Relaxed structures: ZrSnS4

Sheets with different numbers of (100) layers were taken from layered ZrSnS4, stacked as in the bulk. Indices refer to the conventional cell of the ordered crystal (P2/m). On the hexagonal axes of the simpler crystal in which Zr and Sn aren't told apart, (100) is of the type {0001}. Each sheet stands free in vacuum, and its atoms and in-plane lattice relaxed.

A sheet of ZrSnS4 (P2/m), 4 layers, relaxed in PBE+D3(BJ) (GPAW):
24
Lattice="3.6383 0 0 0 6.3846 0 0 0 33.1397" pbc="T T F"
S 1.819 1.021 6.448
S 0 4.261 6.444
Sn 1.819 3.199 7.889
Zr 0 0.028 7.954
S 0 2.194 9.385
S 1.819 5.379 9.403
S 1.819 1.216 12.213
S 0 4.433 12.228
Zr 0 0.206 13.692
Sn 1.819 3.398 13.693
S 0 2.363 15.158
S 1.819 5.581 15.171
S 1.819 1.399 17.969
S 0 4.616 17.981
Zr 0 0.389 19.447
Sn 1.819 3.582 19.447
S 0 2.547 20.912
S 1.819 5.764 20.926
S 1.819 1.601 23.736
S 0 4.786 23.754
Zr 0 0.567 25.186
Sn 1.819 3.781 25.251
S 0 2.718 26.696
S 1.819 5.959 26.692
